Relaxed structures: YSc4AlN6

One point defect at a time was put into YSc4AlN6: N vacancy (next to 1 Al and 5 Sc); Y-on-Sc antisite (site 1 of 4); Al-on-Sc antisite (site 2 of 4). The perfect cell has 24 atoms. Its lattice was held, and the atoms relaxed.

YSc4AlN6 (Pm), relaxed in r2SCAN:
{"group": "Pm", "cell": {"a": 5.575, "b": 3.177, "c": 7.807, "beta": 90.78}, "sites": [["Al", "1b", 0.5248, 0.5, 0.9858], ["N", "1a", 0.3472, 0, 0.8453], ["N", "1a", 0.6604, 0, 0.1472], ["N", "1a", 0.9913, 0, 0.5066], ["N", "1b", 0.1392, 0.5, 0.1636], ["N", "1b", 0.5038, 0.5, 0.511], ["N", "1b", 0.8272, 0.5, 0.8377], ["Sc", "1a", 0.6697, 0, 0.6705], ["Sc", "1a", 0.9985, 0, 0.9994], ["Sc", "1b", 0.1711, 0.5, 0.6752], ["Sc", "1b", 0.833, 0.5, 0.3312], ["Y", "1a", 0.3337, 0, 0.3266]]}

A neutral N vacancy (next to 1 Al and 5 Sc) in YSc4AlN6 (Pm), 24-atom cell, relaxed in r2SCAN:
23
Lattice="0 -6.3546 0 5.5749 -3.1773 -0.0376 -0.0531 3.1773 7.8065" pbc="T T T"
Al 2.674 -1.589 0.075
N 3.632 -6.36 1.189
N 3.632 -3.172 1.189
N 0.96 -1.589 1.26
Sc 4.626 -4.766 2.507
Sc 1.844 -3.149 2.571
Sc 4.527 -1.589 2.554
Sc 1.844 -0.028 2.571
N 2.688 -4.766 3.791
N 2.716 -1.589 3.791
N 0.007 -3.19 3.85
N 0.007 0.013 3.85
Sc 0.897 -4.766 5.147
Y 3.674 -6.335 5.217
Y 3.674 -3.197 5.217
Sc 0.902 -1.589 5.243
N 4.734 -4.766 6.552
N 1.838 -3.184 6.649
N 4.604 -1.589 6.615
N 1.838 0.007 6.649
Al 2.864 -1.589 7.773
Sc -0.037 0.024 7.791
Sc -0.037 3.154 7.791

A neutral N vacancy (next to 1 Al and 5 Sc) in YSc4AlN6 (Pm), 24-atom cell, relaxed in PBEsol:
23
Lattice="0 -6.327 0 5.5264 -3.1635 -0.0265 -0.0375 3.1635 7.7537" pbc="T T T"
Al 2.701 -1.582 0.061
N 3.613 -6.334 1.196
N 3.613 -3.156 1.196
N 0.948 -1.582 1.258
Sc 4.591 -4.745 2.5
Sc 4.497 -1.582 2.549
Sc 1.835 -3.134 2.555
Sc 1.835 -0.03 2.555
N 2.675 -4.745 3.768
N 0.016 -3.177 3.825
N 2.697 -1.582 3.767
N 0.016 0.013 3.825
Sc 0.895 -4.745 5.119
Y 3.65 -3.181 5.185
Sc 0.899 -1.582 5.209
Y 3.65 0.017 5.185
N 4.668 -4.745 6.54
N 1.827 -3.158 6.601
N 4.595 -1.582 6.569
N 1.827 -0.005 6.601
Al 2.831 -1.582 7.725
Sc -0.022 0.031 7.744
Sc -0.022 3.133 7.744

A neutral Y-on-Sc antisite (site 1 of 4) in YSc4AlN6 (Pm), 24-atom cell, relaxed in r2SCAN:
24
Lattice="0 -6.3546 0 5.5749 -3.1773 -0.0376 -0.0531 3.1773 7.8065" pbc="T T T"
Y 5.534 -3.177 -0.007
Al 2.621 -4.767 0.108
Al 2.621 -1.588 0.108
N 3.634 -6.355 1.183
N 3.577 -3.177 1.228
N 0.978 -4.724 1.292
N 0.978 -1.631 1.292
Sc 4.593 -7.926 2.534
Sc 4.593 -4.783 2.534
Sc 1.82 -3.177 2.568
Sc 1.831 0 2.577
N 2.751 -4.783 3.794
N 2.751 -1.572 3.794
N 0.033 0 3.827
N 0.019 -3.177 3.858
Y 3.672 -3.177 5.209
Sc 0.899 -1.58 5.2
Y 3.672 0 5.223
Sc 0.899 1.58 5.2
N 4.774 -4.716 6.426
N 4.774 -1.639 6.426
N 1.894 -3.177 6.629
N 1.867 0 6.655
Sc -0.047 0 7.799

A neutral Y-on-Sc antisite (site 1 of 4) in YSc4AlN6 (Pm), 24-atom cell, relaxed in PBEsol:
24
Lattice="0 -6.327 0 5.5264 -3.1635 -0.0265 -0.0375 3.1635 7.7537" pbc="T T T"
Sc 0.008 -3.163 0.003
Y 5.496 -3.163 0.008
Al 2.636 -4.747 0.092
Al 2.636 -1.58 0.092
N 3.612 -6.327 1.186
N 3.557 -3.163 1.232
N 0.967 -4.702 1.291
N 0.967 -1.625 1.291
Sc 4.563 -7.892 2.525
Sc 4.563 -4.762 2.525
Sc 1.821 -6.327 2.559
Sc 1.809 -3.163 2.554
N 2.731 -4.762 3.773
N 0.026 -3.163 3.838
N 2.731 -1.565 3.773
N 0.039 0 3.807
Y 3.648 -3.163 5.171
Sc 0.899 -1.573 5.17
Y 3.646 0 5.19
Sc 0.899 1.573 5.17
N 4.716 -4.696 6.412
N 4.716 -1.631 6.412
N 1.881 -3.163 6.571
N 1.85 0 6.601

A neutral Al-on-Sc antisite (site 2 of 4) in YSc4AlN6 (Pm), 24-atom cell, relaxed in r2SCAN:
24
Lattice="0 -6.3546 0 5.5749 -3.1773 -0.0376 -0.0531 3.1773 7.8065" pbc="T T T"
Sc 0.024 -6.355 0.019
Al 2.643 -4.808 0.118
Al 2.643 -1.547 0.118
N 3.567 -6.355 1.216
N 3.641 -3.177 1.197
N 0.982 -4.815 1.299
N 0.982 -1.539 1.299
Sc 4.6 -7.939 2.493
Sc 4.6 -4.77 2.493
Sc 1.823 -3.177 2.55
Al 1.808 0 2.604
N 2.711 -4.809 3.768
N 0.019 -3.177 3.848
N 2.711 -1.546 3.768
N 0.071 0 3.809
Sc 0.9 -4.769 5.195
Y 3.682 -3.177 5.192
Sc 0.9 -1.585 5.195
Y 3.67 0 5.235
N 4.758 -4.75 6.496
N 4.758 -1.605 6.496
N 1.859 -3.177 6.633
N 1.839 0 6.654
Sc -0.025 0 7.799

A neutral Al-on-Sc antisite (site 2 of 4) in YSc4AlN6 (Pm), 24-atom cell, relaxed in PBEsol:
24
Lattice="0 -6.327 0 5.5264 -3.1635 -0.0265 -0.0375 3.1635 7.7537" pbc="T T T"
Sc 0.031 -6.327 0.027
Sc 0.024 -3.163 0.008
Al 2.66 -4.776 0.096
Al 2.66 -1.551 0.096
N 3.545 -6.327 1.221
N 3.621 -3.163 1.199
N 0.972 -4.788 1.292
N 0.972 -1.539 1.292
Sc 4.571 -7.907 2.489
Sc 4.571 -4.747 2.489
Sc 1.815 -3.163 2.533
Al 1.807 0 2.579
N 2.695 -4.783 3.751
N 0.025 -3.163 3.827
N 2.695 -1.544 3.751
N 0.071 0 3.791
Y 3.657 -3.163 5.157
Sc 0.898 -1.58 5.169
Y 3.646 0 5.199
Sc 0.898 1.58 5.169
N 4.697 -4.731 6.484
N 4.697 -1.596 6.484
N 1.84 -3.163 6.573
N 1.823 0 6.598
